Orthorhombic Ca8Bi3AsO2 from first principles

This crystal was built from Ca4Bi2O (I4/mmm) by replacing 25% of the Bi by As in an ordered pattern.

The geometry is from r2SCAN (VASP, 520 eV cutoff) under symmetry constraints. Single-point runs followed with the hybrid HSE06 (VASP). Values from PBEsol (VASP) follow a separate relaxation.

Computing times, on virtual CPUs of a shared Intel Xeon server
Method | k-points | One run
r2SCAN (VASP) | 4×4×4 | 3.4 min on 8 CPUs
PBEsol (VASP) | 4×4×4 | 3.6 min on 4 CPUs
SCAN (VASP) | 4×4×4 | 15 min on 2 CPUs
HSE06 (VASP) | 2×2×2 | 3.9 min on 16 CPUs
One run is the wall time to compute the 14-atom cell from scratch, at fixed geometry with those k-points, plus any analysis of its bands, orbitals and charges, which differs between methods.

Spin-orbit coupling is left out of the properties listed below, though the crystal holds Bi.

Property | Method and value
Band gap (eV) | r2SCAN gives 1.35, HSE06 gives 1.64, PBEsol gives 0.88
Formation energy (eV/atom) | r2SCAN gives −1.789, PBEsol gives −1.622
Volume per atom (Å³) | r2SCAN gives 25.78, PBEsol gives 25.07
Harmonic-mean electron mass (m_e) | r2SCAN gives 0.257, PBEsol gives 0.216
Harmonic-mean hole mass (m_e) | r2SCAN gives 0.26, PBEsol gives 0.21

In r2SCAN the gap is indirect; the valence edge is mainly Bi p; the conduction edge is mainly Ca d.

At 0 K, the machine-learned potential SevenNet-l3i5+D3(BJ) finds no imaginary vibration in a supercell of 56 atoms. Its r2SCAN energy of mixing from Ca4Bi2O and Ca4As2O in the I4/mmm structure is +6 meV/atom.

The crystal is orthorhombic (Amm2). Its primitive cell in POSCAR format:
Ca8Bi3AsO2
1.0
-4.6841 4.6841 0
-4.6834 -4.6834 0
2.3417 2.3417 8.2254
O Ca As Bi
2 8 1 3
Direct
0 0.9826 0.9653
0.5 0.4911 0.9822
0.7544 0.2478 0.9934
0.2456 0.7455 0.9934
0.2456 0.2478 0.9934
0.7544 0.7455 0.9934
0 0.1888 0.3775
0.5 0.6647 0.3293
0.5 0.3396 0.6792
0 0.8385 0.6771
0 0.3694 0.7389
0.5 0.8572 0.7145
0.5 0.1402 0.2804
0 0.641 0.282